Relaxed structures: AgHgPSe4

In AgHgPSe4, every Se atom was replaced by O or Te. Each began in the structure of AgHgPSe4, and the atoms and the lattice relaxed within its symmetry.

AgHgPO4 (Pc), relaxed in PBEsol (doubtful: two programs disagree under PBEsol):
{"group": "Pc", "cell": {"a": 5.493, "b": 6.048, "c": 8.421, "beta": 129.53}, "sites": [["Ag", "2a", 0.0797, 0.1777, 0.0267], ["Hg", "2a", 0.7054, 0.3193, 0.1715], ["O", "2a", 0.1937, 0.1652, 0.4797], ["O", "2a", 0.4373, 0.3359, 0.3324], ["O", "2a", 0.6672, 0.0183, 0.0377], ["O", "2a", 0.7432, 0.3404, 0.7162], ["P", "2a", 0.4974, 0.2031, 0.5106]]}

AgHgPTe4 (Pc), relaxed in PBEsol:
{"group": "Pc", "cell": {"a": 6.834, "b": 7.055, "c": 10.644, "beta": 127.29}, "sites": [["Ag", "2a", 0.0087, 0.1546, 0.0043], ["Hg", "2a", 0.7749, 0.331, 0.2625], ["P", "2a", 0.5035, 0.1655, 0.4979], ["Te", "2a", 0.1911, 0.211, 0.5539], ["Te", "2a", 0.366, 0.3762, 0.2669], ["Te", "2a", 0.5715, 0.1737, 0.9655], ["Te", "2a", 0.9081, 0.294, 0.7238]]}
